Relaxed structures: Sr2GeO4

In Sr2GeO4, a fraction x of the Ge atoms was replaced by Si. Every composition used one cell of 14 atoms with 2 of these sites, and the atoms and the lattice relaxed.

Sr2GeO4 (Fddd), relaxed in AM05 (VASP):
{"group": "Fddd", "origin": 2, "cell": {"a": 6.585, "b": 10.495, "c": 13.026}, "sites": [["Ge", "8b", 0.125, 0.125, 0.625], ["O", "32h", 0.0332, 0.2684, 0.9441], ["Sr", "16f", 0.125, 0.3121, 0.125]]}

Sr4SiGeO8 (F222), relaxed in AM05 (VASP):
{"group": "F222", "cell": {"a": 6.511, "b": 10.354, "c": 12.984}, "sites": [["Ge", "4b", 0, 0, 0.5], ["O", "16k", 0.1007, 0.1507, 0.8169], ["O", "16k", 0.1604, 0.1066, 0.4304], ["Si", "4d", 0.25, 0.25, 0.75], ["Sr", "8f", 0, 0.1866, 0], ["Sr", "8i", 0.25, 0.0624, 0.25]]}

Sr4SiGeO8 (F222), relaxed in r2SCAN+D3(BJ)-ATM (our DFT code):
{"group": "F222", "cell": {"a": 6.478, "b": 10.284, "c": 12.979}, "sites": [["Ge", "4b", 0, 0, 0.5], ["O", "16k", 0.1012, 0.1512, 0.817], ["O", "16k", 0.16, 0.1064, 0.4302], ["Si", "4d", 0.25, 0.25, 0.75], ["Sr", "8f", 0, 0.1851, 0], ["Sr", "8i", 0.25, 0.0641, 0.25]]}

Sr2SiO4 (Fddd), relaxed in AM05 (VASP):
{"group": "Fddd", "origin": 2, "cell": {"a": 6.422, "b": 10.219, "c": 12.941}, "sites": [["O", "32h", 0.0266, 0.2755, 0.9423], ["Si", "8b", 0.125, 0.125, 0.625], ["Sr", "16f", 0.125, 0.3117, 0.125]]}
